Relaxed structures: Ni2GeSi

Films of Ni2GeSi with (010) faces were cut to different thicknesses. Each has the bulk's composition, and bare surfaces. Indices refer to the conventional cell of the ordered crystal (Pmc21). The in-plane lattice was held at the bulk's, and all atoms relaxed.

The (010) surface of Ni2GeSi (Pmc21), 5.7 Å film, relaxed in PBE (GPAW):
8
Lattice="5.2505 0 0 0 3.4513 0 0 0 17.9897" pbc="T T F"
Ni 5.125 1.726 6.896
Ge 3.535 0 6.967
Si 1.731 1.726 8.152
Ni 0.11 0 8.684
Ni 2.735 0 9.305
Si 4.357 1.726 9.838
Ge 0.909 0 11.022
Ni 2.5 1.726 11.093

The (010) surface of Ni2GeSi (Pmc21), 11.5 Å film, relaxed in PBE (GPAW):
16
Lattice="5.2505 0 0 0 3.4513 0 0 0 23.7187" pbc="T T F"
Ni 5.1 1.726 6.856
Ge 3.491 0 6.961
Si 1.693 1.726 8.114
Ni 0.051 0 8.677
Ni 2.72 0 9.323
Si 4.298 1.726 9.901
Ge 1.003 0 10.912
Ni 2.646 1.726 11.506
Ni 0.021 1.726 12.212
Ge 3.628 0 12.807
Si 1.672 1.726 13.818
Ni 0.095 0 14.395
Ni 2.677 0 15.042
Si 4.318 1.726 15.605
Ge 0.866 0 16.757
Ni 2.475 1.726 16.863

The (010) surface of Ni2GeSi (Pmc21), 17.2 Å film, relaxed in PBE (GPAW):
24
Lattice="5.2505 0 0 0 3.4513 0 0 0 29.4476" pbc="T T F"
Ni 5.081 1.726 6.86
Ge 3.47 0 6.963
Si 1.678 1.726 8.111
Ni 0.035 0 8.675
Ni 2.704 0 9.325
Si 4.284 1.726 9.897
Ge 0.987 0 10.914
Ni 2.633 1.726 11.499
Ni 0.008 1.726 12.223
Ge 3.617 0 12.797
Si 1.673 1.726 13.798
Ni 0.081 0 14.392
Ni 2.706 0 15.056
Si 4.298 1.726 15.649
Ge 0.992 0 16.65
Ni 2.634 1.726 17.225
Ni 0.008 1.726 17.949
Ge 3.612 0 18.534
Si 1.659 1.726 19.55
Ni 0.079 0 20.123
Ni 2.66 0 20.772
Si 4.304 1.726 21.337
Ge 0.845 0 22.485
Ni 2.456 1.726 22.588
